Relaxed structures: CdHgTe2

In CdHgTe2, one Cd atom in 9 (site 3 of 3) was replaced by Al, Cu or In. All runs used one cell of 36 atoms, in which the atoms and the lattice relaxed.

Al substituting for Cd (site 3 of 3) in CdHgTe2 (P3m1), 1 in 9, relaxed in r2SCAN:
{"group": "P31m", "cell": {"a": 8.075, "c": 22.568}, "sites": [["Al", "1a", 0, 0, 0.1647], ["Cd", "1a", 0, 0, 0.8316], ["Cd", "2b", "1/3", "2/3", 0.1666], ["Cd", "2b", "1/3", "2/3", 0.8354], ["Cd", "3c", 0, 0.6638, 0.6665], ["Hg", "1a", 0, 0, 0.5097], ["Hg", "2b", "1/3", "2/3", 0.4974], ["Hg", "3c", 0, 0.665, 0.0017], ["Hg", "3c", 0, 0.6749, 0.3368], ["Te", "1a", 0, 0, 0.0468], ["Te", "1a", 0, 0, 0.3789], ["Te", "1a", 0, 0, 0.7059], ["Te", "2b", "1/3", "2/3", 0.0411], ["Te", "2b", "1/3", "2/3", 0.3693], ["Te", "2b", "1/3", "2/3", 0.709], ["Te", "3c", 0, 0.6619, 0.54], ["Te", "3c", 0, 0.6694, 0.8753], ["Te", "3c", 0, 0.6878, 0.2048]]}

Al substituting for Cd (site 3 of 3) in CdHgTe2 (P3m1), 1 in 9, relaxed in PBEsol:
{"group": "P31m", "cell": {"a": 7.996, "c": 22.325}, "sites": [["Al", "1a", 0, 0, 0.835], ["Cd", "1a", 0, 0, 0.1684], ["Cd", "2b", "1/3", "2/3", 0.1647], ["Cd", "2b", "1/3", "2/3", 0.8335], ["Cd", "3c", 0, 0.336, 0.3334], ["Hg", "1a", 0, 0, 0.4919], ["Hg", "2b", "1/3", "2/3", 0.5018], ["Hg", "3c", 0, 0.3263, 0.6637], ["Hg", "3c", 0, 0.3346, 0.9985], ["Te", "1a", 0, 0, 0.2941], ["Te", "1a", 0, 0, 0.6216], ["Te", "1a", 0, 0, 0.954], ["Te", "2b", "1/3", "2/3", 0.291], ["Te", "2b", "1/3", "2/3", 0.6299], ["Te", "2b", "1/3", "2/3", 0.959], ["Te", "3c", 0, 0.3148, 0.7947], ["Te", "3c", 0, 0.3307, 0.1248], ["Te", "3c", 0, 0.3375, 0.4598]]}

Cu substituting for Cd (site 3 of 3) in CdHgTe2 (P3m1), 1 in 9, relaxed in r2SCAN:
{"group": "P31m", "cell": {"a": 7.965, "c": 22.718}, "sites": [["Cd", "1a", 0, 0, 0.8331], ["Cd", "2b", "1/3", "2/3", 0.1699], ["Cd", "2b", "1/3", "2/3", 0.8361], ["Cd", "3c", 0, 0.6648, 0.6668], ["Cu", "1a", 0, 0, 0.1677], ["Hg", "1a", 0, 0, 0.4995], ["Hg", "2b", "1/3", "2/3", 0.4958], ["Hg", "3c", 0, 0.6701, 0.3266], ["Hg", "3c", 0, 0.6766, 0.0034], ["Te", "1a", 0, 0, 0.0535], ["Te", "1a", 0, 0, 0.3753], ["Te", "1a", 0, 0, 0.7081], ["Te", "2b", "1/3", "2/3", 0.0434], ["Te", "2b", "1/3", "2/3", 0.3717], ["Te", "2b", "1/3", "2/3", 0.7104], ["Te", "3c", 0, 0.6646, 0.5416], ["Te", "3c", 0, 0.6688, 0.8775], ["Te", "3c", 0, 0.6904, 0.2035]]}

Cu substituting for Cd (site 3 of 3) in CdHgTe2 (P3m1), 1 in 9, relaxed in PBEsol:
{"group": "P31m", "cell": {"a": 7.882, "c": 22.487}, "sites": [["Cd", "1a", 0, 0, 0.1669], ["Cd", "2b", "1/3", "2/3", 0.1639], ["Cd", "2b", "1/3", "2/3", 0.8299], ["Cd", "3c", 0, 0.3352, 0.3331], ["Cu", "1a", 0, 0, 0.8322], ["Hg", "1a", 0, 0, 0.5007], ["Hg", "2b", "1/3", "2/3", 0.5041], ["Hg", "3c", 0, 0.3237, 0.9966], ["Hg", "3c", 0, 0.3304, 0.6735], ["Te", "1a", 0, 0, 0.292], ["Te", "1a", 0, 0, 0.625], ["Te", "1a", 0, 0, 0.9461], ["Te", "2b", "1/3", "2/3", 0.2896], ["Te", "2b", "1/3", "2/3", 0.6283], ["Te", "2b", "1/3", "2/3", 0.9565], ["Te", "3c", 0, 0.309, 0.7969], ["Te", "3c", 0, 0.3312, 0.1224], ["Te", "3c", 0, 0.3353, 0.4583]]}

In substituting for Cd (site 3 of 3) in CdHgTe2 (P3m1), 1 in 9, relaxed in r2SCAN:
{"group": "P31m", "cell": {"a": 8.104, "c": 22.655}, "sites": [["Cd", "1a", 0, 0, 0.1675], ["Cd", "2b", "1/3", "2/3", 0.1666], ["Cd", "2b", "1/3", "2/3", 0.8347], ["Cd", "3c", 0, 0.334, 0.3334], ["Hg", "1a", 0, 0, 0.4955], ["Hg", "2b", "1/3", "2/3", 0.4983], ["Hg", "3c", 0, 0.3314, 0.6611], ["Hg", "3c", 0, 0.3374, 0.0003], ["In", "1a", 0, 0, 0.8341], ["Te", "1a", 0, 0, 0.2931], ["Te", "1a", 0, 0, 0.6244], ["Te", "1a", 0, 0, 0.9607], ["Te", "2b", "1/3", "2/3", 0.2923], ["Te", "2b", "1/3", "2/3", 0.6264], ["Te", "2b", "1/3", "2/3", 0.9599], ["Te", "3c", 0, 0.3326, 0.1264], ["Te", "3c", 0, 0.3336, 0.7922], ["Te", "3c", 0, 0.3345, 0.4595]]}

In substituting for Cd (site 3 of 3) in CdHgTe2 (P3m1), 1 in 9, relaxed in PBEsol:
{"group": "P31m", "cell": {"a": 8.023, "c": 22.41}, "sites": [["Cd", "1a", 0, 0, 0.1675], ["Cd", "2b", "1/3", "2/3", 0.1666], ["Cd", "2b", "1/3", "2/3", 0.8348], ["Cd", "3c", 0, 0.334, 0.3332], ["Hg", "1a", 0, 0, 0.4956], ["Hg", "2b", "1/3", "2/3", 0.4983], ["Hg", "3c", 0, 0.3315, 0.6616], ["Hg", "3c", 0, 0.3371, 0.0004], ["In", "1a", 0, 0, 0.834], ["Te", "1a", 0, 0, 0.2931], ["Te", "1a", 0, 0, 0.6241], ["Te", "1a", 0, 0, 0.9612], ["Te", "2b", "1/3", "2/3", 0.2923], ["Te", "2b", "1/3", "2/3", 0.6261], ["Te", "2b", "1/3", "2/3", 0.96], ["Te", "3c", 0, 0.3327, 0.1265], ["Te", "3c", 0, 0.3345, 0.4593], ["Te", "3c", 0, 0.3351, 0.7917]]}
